Crystal record: HgSnBi2 (Pmmn)

The starting structure is a calculated one from the Alexandria database (agm005764652).

We optimised the atoms and lattice with plane-wave r2SCAN in VASP, keeping the symmetry. For comparison we relaxed it with PBEsol (VASP) and the machine-learned potential MACE-MPA-0.

Computing times, on virtual CPUs of a shared Intel Xeon server
Method | k-points | One run
r2SCAN (VASP) | 12×7×4 | not given
r2SCAN (GPAW) | 12×7×4 | 6.8 min on 8 CPUs
PBEsol (VASP) | 12×7×4 | not given
OFR2 (VASP) | 12×7×4 | not given
revTPSS (VASP) | 12×7×4 | not given
HSE06 (VASP) | 10×6×4 | not given
MACE-MPA-0 | n/a | under 1 s on 1 CPU
One run is the wall time to compute the 8-atom cell from scratch, at fixed geometry with those k-points, plus any analysis of its bands, orbitals and charges, which differs between methods. HSE06 (VASP) takes its exact exchange from every second k-point along each axis.

A machine-learned potential finds that this structure, once disturbed, distorts and gains at least 37 meV per atom. The density of states is a broadened average over interpolated bands, and can be 20% or more from the value at the Fermi level itself.

Property | Method and value
Formation energy (eV/atom) | r2SCAN gives 0.124, PBEsol gives 0.030, MACE-MPA-0 gives 0.054
Volume per atom (Å³) | r2SCAN gives 29.84, PBEsol gives 28.64, MACE-MPA-0 gives 30.17
Density of states at E_F (states/eV per atom) | r2SCAN gives 0.46, PBEsol gives 0.49

It has no band gap in r2SCAN. It has none in HSE06 either.

At 0 K, MACE-MPA-0 finds a vibration that is very soft or unstable. In r2SCAN it is unstable against its elements.

The crystal is orthorhombic (Pmmn). Its primitive cell in POSCAR format:
HgSnBi2
1.0
3.3361 0 0
0 6.2043 0
0 0 11.5346
Sn Hg Bi
2 2 4
Direct
0 0 0.6238
0.5 0.5 0.3762
0 0 0.1223
0.5 0.5 0.8777
0 0.5 0.1294
0.5 0 0.8706
0 0.5 0.6232
0.5 0 0.3768